Relaxed structures: LuSi2

Films of LuSi2 with (11-20) faces were cut to different thicknesses. Each has the bulk's composition, and bare surfaces. The in-plane lattice was held at the bulk's, and all atoms relaxed.

The (11-20) surface of LuSi2 (P6/mmm), 4.1 Å film, relaxed in PBE (Quantum ESPRESSO):
6
Lattice="7.0749 0 0 0 3.7815 0 0 0 15.0482" pbc="T T F"
Si 1.25 1.891 6.42
Si 5.825 1.891 6.42
Lu 3.537 0 6.682
Lu 0 0 8.366
Si 2.288 1.891 8.629
Si 4.787 1.891 8.629

The (11-20) surface of LuSi2 (P6/mmm), 6.1 Å film, relaxed in PBE (Quantum ESPRESSO):
9
Lattice="7.0749 0 0 0 3.7815 0 0 0 17.0965" pbc="T T F"
Si 1.231 1.891 6.416
Si 5.844 1.891 6.416
Lu 3.537 0 6.714
Lu 0 0 8.548
Si 2.28 1.891 8.548
Si 4.795 1.891 8.548
Lu 3.537 0 10.382
Si 1.231 1.891 10.68
Si 5.844 1.891 10.68

The (11-20) surface of LuSi2 (P6/mmm), 8.2 Å film, relaxed in PBE (Quantum ESPRESSO):
12
Lattice="7.0749 0 0 0 3.7815 0 0 0 19.1447" pbc="T T F"
Si 1.234 1.891 6.441
Si 5.841 1.891 6.441
Lu 3.537 0 6.769
Si 2.313 1.891 8.547
Si 4.762 1.891 8.547
Lu 0 0 8.587
Lu 3.537 0 10.558
Si 1.224 1.891 10.598
Si 5.851 1.891 10.598
Lu 0 0 12.376
Si 2.303 1.891 12.704
Si 4.772 1.891 12.704

The (11-20) surface of LuSi2 (P6/mmm), 10.2 Å film, relaxed in PBE (Quantum ESPRESSO):
15
Lattice="7.0749 0 0 0 3.7815 0 0 0 21.1929" pbc="T T F"
Si 1.231 1.891 6.489
Si 5.844 1.891 6.489
Lu 3.537 0 6.795
Lu 0 0 8.6
Si 2.333 1.891 8.581
Si 4.742 1.891 8.581
Lu 3.537 0 10.596
Si 1.168 1.891 10.596
Si 5.907 1.891 10.596
Lu 0 0 12.593
Si 2.333 1.891 12.612
Si 4.742 1.891 12.612
Lu 3.537 0 14.398
Si 1.231 1.891 14.704
Si 5.844 1.891 14.704
